Computed properties of TaRu2Pt (I-4m2)

The starting structure is a calculated one from the Alexandria database (agm003165932).

We optimised the atoms and lattice with plane-wave r2SCAN in our DFT code, keeping the symmetry. For comparison we relaxed it with the hybrid HSE06 (our DFT code).

Computing times, on virtual CPUs of a shared Intel Xeon server
Method | k-points | One run
r2SCAN (our DFT code) | 12×12×12 | 2.1 min on 1 CPU
r2SCAN+rVV10 (our DFT code) | 12×12×12 | 93 s on 1 CPU
r2SCAN-L (VASP) | 12×12×12 | not given
HSE06 (our DFT code) | 10×10×10 | 2.2 min on 6 CPUs
One run is the wall time to compute the 4-atom cell from scratch, at fixed geometry with those k-points, plus any analysis of its bands, orbitals and charges, which differs between methods.

The plasma energy is the unscreened one, from the bands' slopes on the Fermi surface, which was sampled on a fine grid of its own, and not on the k-mesh. It is not the plasmon's energy, which is shifted by transitions between bands. Among metals that have been measured, Drude fits to optical data mostly come within 10% of such values for simple and noble metals. They are up to about 40% lower for transition metals and their compounds, and lower still for strongly correlated ones. The mean over directions is a root mean square. Spin-orbit coupling can matter with Pt and Ta: in tests on metals with 5d elements, it lowered the plasma energy by 5% typically and 17% at most. The resistivity is only the part that phonons cause in a perfect, ordered crystal, by the Boltzmann equation with harmonic phonons and no thermal expansion. In tests, half of 74 compounds measured 1.1 to 2 times r2SCAN's value, or 1.2 to 2.1 times PBEsol's, in part from their defects. A quarter measured more, carbides often several times as much, and a few about a third less than was computed. Spin-orbit coupling is left out, and can matter with Pt or Ta: in tests with Ta, W, Re, Ir and Pt, leaving it out put the resistivity 4 to 36% low. The mean over directions is the inverse of the mean conductivity, and is near a polycrystal's value. HSE06 tends to make a metal's bands too wide and its moments too large, so a GGA is often nearer to measurement.

The crystal is tetragonal (I-4m2). Its primitive cell in JSON:
{"lattice_angstrom": [[-1.945, 1.945, 3.9162], [1.945, -1.945, 3.9162], [1.945, 1.945, -3.9162]], "species": ["Ru", "Ru", "Ta", "Pt"], "fractional": [[0.5, 0.5, 0.0], [0.25, 0.75, 0.5], [0.0, 0.0, 0.0], [0.75, 0.25, 0.5]]}

Property | Method and value
Formation energy (eV/atom) | r2SCAN gives −0.415, HSE06 gives −0.512
Volume per atom (Å³) | r2SCAN gives 14.82, HSE06 gives 14.64
Resistivity from phonons at 300 K (mean over directions), in μΩ cm | r2SCAN gives 19.2
Drude plasma energy (mean over directions), in eV | r2SCAN gives 4.67

It has no band gap in r2SCAN, and the states at the Fermi level are mainly Ru d. It has none in HSE06 either.

At 0 K, r2SCAN finds no imaginary vibration in a supercell of 500 atoms.